Relaxed structures: WReO6

Biaxial strain was applied to WReO6 in the (110) plane. Positive strain is tensile. The atoms and the rest of the lattice relaxed, so that the only stress is the imposed one.

WReO6 (P4/mmm), -3% biaxial strain in the (110) plane, relaxed in PBE (VASP):
{"group": "Cmmm", "cell": {"a": 5.231, "b": 5.522, "c": 7.402}, "sites": [["O", "4e", 0.25, 0.25, 0], ["O", "4f", 0.25, 0.25, 0.5], ["O", "4k", 0, 0, 0.2477], ["Re", "2a", 0, 0, 0], ["W", "2d", 0, 0, 0.5]]}

WReO6 (P4/mmm), -1.5% biaxial strain in the (110) plane, relaxed in PBE (VASP):
{"group": "Cmmm", "cell": {"a": 5.312, "b": 5.457, "c": 7.517}, "sites": [["O", "4e", 0.25, 0.25, 0], ["O", "4f", 0.25, 0.25, 0.5], ["O", "4k", 0, 0, 0.2475], ["Re", "2a", 0, 0, 0], ["W", "2d", 0, 0, 0.5]]}

WReO6 (P4/mmm), +1.5% biaxial strain in the (110) plane, relaxed in PBE (VASP):
{"group": "Cmmm", "cell": {"a": 5.331, "b": 5.474, "c": 7.745}, "sites": [["O", "4e", 0.25, 0.25, 0], ["O", "4f", 0.25, 0.25, 0.5], ["O", "4k", 0, 0, 0.247], ["Re", "2a", 0, 0, 0], ["W", "2d", 0, 0, 0.5]]}

WReO6 (P4/mmm), +3% biaxial strain in the (110) plane, relaxed in PBE (VASP):
{"group": "Cmmm", "cell": {"a": 5.27, "b": 5.555, "c": 7.86}, "sites": [["O", "4e", 0.25, 0.25, 0], ["O", "4f", 0.25, 0.25, 0.5], ["O", "4k", 0, 0, 0.2467], ["Re", "2a", 0, 0, 0], ["W", "2d", 0, 0, 0.5]]}

WReO6 (P4/mmm), +3% biaxial strain in the (110) plane, other dimensions held, relaxed in PBE (VASP):
{"group": "Cmmm", "cell": {"a": 5.393, "b": 5.555, "c": 7.86}, "sites": [["O", "4e", 0.25, 0.25, 0], ["O", "4f", 0.25, 0.25, 0.5], ["O", "4k", 0, 0, 0.2467], ["Re", "2a", 0, 0, 0], ["W", "2d", 0, 0, 0.5]]}
